Relaxed structures: Cu2MgSiO4

In Cu2MgSiO4, every Cu atom was replaced by Li, Ag or Au. Each began in the structure of Cu2MgSiO4, and the atoms and the lattice relaxed within its symmetry.

Cu2MgSiO4 (C2/m), relaxed in optB88-vdW (VASP):
{"group": "C2/m", "cell": {"a": 11.425, "b": 2.859, "c": 5.127, "beta": 97.65}, "sites": [["Cu", "4i", 0.2475, 0.5, 0.7743], ["Mg", "2c", 0, 0, 0.5], ["O", "4i", 0.0827, 0.5, 0.7336], ["O", "4i", 0.0861, 0, 0.1666], ["Si", "2b", 0, 0.5, 0]]}

Cu2MgSiO4 (C2/m), relaxed in r2SCAN+D3(BJ) (our DFT code):
{"group": "C2/m", "cell": {"a": 11.299, "b": 2.815, "c": 5.065, "beta": 97.65}, "sites": [["Cu", "4i", 0.2478, 0.5, 0.7751], ["Mg", "2c", 0, 0, 0.5], ["O", "4i", 0.0835, 0.5, 0.7347], ["O", "4i", 0.0861, 0, 0.1662], ["Si", "2b", 0, 0.5, 0]]}

Cu2MgSiO4 (C2/m), relaxed in TM (VASP):
{"group": "C2/m", "cell": {"a": 11.417, "b": 2.821, "c": 5.074, "beta": 97.54}, "sites": [["Cu", "4i", 0.2475, 0.5, 0.7751], ["Mg", "2c", 0, 0, 0.5], ["O", "4i", 0.0832, 0.5, 0.7335], ["O", "4i", 0.0859, 0, 0.167], ["Si", "2b", 0, 0.5, 0]]}

Cu2MgSiO4 (C2/m), relaxed in PBEsol+D3(BJ) (SIESTA):
{"group": "C2/m", "cell": {"a": 11.314, "b": 2.808, "c": 5.053, "beta": 97.44}, "sites": [["Cu", "4i", 0.248, 0.5, 0.7726], ["Mg", "2c", 0, 0, 0.5], ["O", "4i", 0.0844, 0.5, 0.7329], ["O", "4i", 0.0866, 0, 0.1672], ["Si", "2b", 0, 0.5, 0]]}

Ag2MgSiO4 (C2/m), relaxed in PBEsol (our DFT code):
{"group": "C2/m", "cell": {"a": 12.173, "b": 2.869, "c": 5.133, "beta": 96.33}, "sites": [["Ag", "4i", 0.2474, 0.5, 0.7575], ["Mg", "2c", 0, 0, 0.5], ["O", "4i", 0.0762, 0.5, 0.7296], ["O", "4i", 0.0797, 0, 0.1604], ["Si", "2b", 0, 0.5, 0]]}

Ag2MgSiO4 (C2/m), relaxed in optB88-vdW (VASP):
{"group": "C2/m", "cell": {"a": 12.311, "b": 2.895, "c": 5.154, "beta": 96.29}, "sites": [["Ag", "4i", 0.2472, 0.5, 0.7564], ["Mg", "2c", 0, 0, 0.5], ["O", "4i", 0.0755, 0.5, 0.7284], ["O", "4i", 0.0794, 0, 0.1612], ["Si", "2b", 0, 0.5, 0]]}

Ag2MgSiO4 (C2/m), relaxed in TM (VASP):
{"group": "C2/m", "cell": {"a": 12.269, "b": 2.863, "c": 5.11, "beta": 95.27}, "sites": [["Ag", "4i", 0.2477, 0.5, 0.756], ["Mg", "2c", 0, 0, 0.5], ["O", "4i", 0.0762, 0.5, 0.7253], ["O", "4i", 0.0792, 0, 0.1581], ["Si", "2b", 0, 0.5, 0]]}

Ag2MgSiO4 (C2/m), relaxed in PBEsol+D3(BJ) (SIESTA):
{"group": "C2/m", "cell": {"a": 12.139, "b": 2.854, "c": 5.093, "beta": 94.51}, "sites": [["Ag", "4i", 0.248, 0.5, 0.7554], ["Mg", "2c", 0, 0, 0.5], ["O", "4i", 0.077, 0.5, 0.7223], ["O", "4i", 0.0802, 0, 0.1554], ["Si", "2b", 0, 0.5, 0]]}

Au2MgSiO4 (C2/m), relaxed in PBEsol (our DFT code):
{"group": "C2/m", "cell": {"a": 12.15, "b": 2.883, "c": 5.165, "beta": 96.82}, "sites": [["Au", "4i", 0.2471, 0.5, 0.7573], ["Mg", "2c", 0, 0, 0.5], ["O", "4i", 0.0752, 0.5, 0.7304], ["O", "4i", 0.0792, 0, 0.161], ["Si", "2b", 0, 0.5, 0]]}

Au2MgSiO4 (C2/m), relaxed in optB88-vdW (VASP):
{"group": "C2/m", "cell": {"a": 12.306, "b": 2.912, "c": 5.192, "beta": 96.79}, "sites": [["Au", "4i", 0.2469, 0.5, 0.7561], ["Mg", "2c", 0, 0, 0.5], ["O", "4i", 0.0742, 0.5, 0.7293], ["O", "4i", 0.0787, 0, 0.1617], ["Si", "2b", 0, 0.5, 0]]}

Au2MgSiO4 (C2/m), relaxed in r2SCAN+D3(BJ) (our DFT code):
{"group": "C2/m", "cell": {"a": 12.17, "b": 2.873, "c": 5.139, "beta": 96.71}, "sites": [["Au", "4i", 0.247, 0.5, 0.7563], ["Mg", "2c", 0, 0, 0.5], ["O", "4i", 0.0748, 0.5, 0.7301], ["O", "4i", 0.0788, 0, 0.1605], ["Si", "2b", 0, 0.5, 0]]}

Au2MgSiO4 (C2/m), relaxed in TM (VASP):
{"group": "C2/m", "cell": {"a": 12.259, "b": 2.878, "c": 5.142, "beta": 96.41}, "sites": [["Au", "4i", 0.2472, 0.5, 0.7562], ["Mg", "2c", 0, 0, 0.5], ["O", "4i", 0.0752, 0.5, 0.7283], ["O", "4i", 0.0786, 0, 0.1611], ["Si", "2b", 0, 0.5, 0]]}

Au2MgSiO4 (C2/m), relaxed in PBEsol+D3(BJ) (SIESTA):
{"group": "C2/m", "cell": {"a": 12.137, "b": 2.869, "c": 5.124, "beta": 95.94}, "sites": [["Au", "4i", 0.2474, 0.5, 0.7549], ["Mg", "2c", 0, 0, 0.5], ["O", "4i", 0.0757, 0.5, 0.7262], ["O", "4i", 0.0793, 0, 0.1592], ["Si", "2b", 0, 0.5, 0]]}
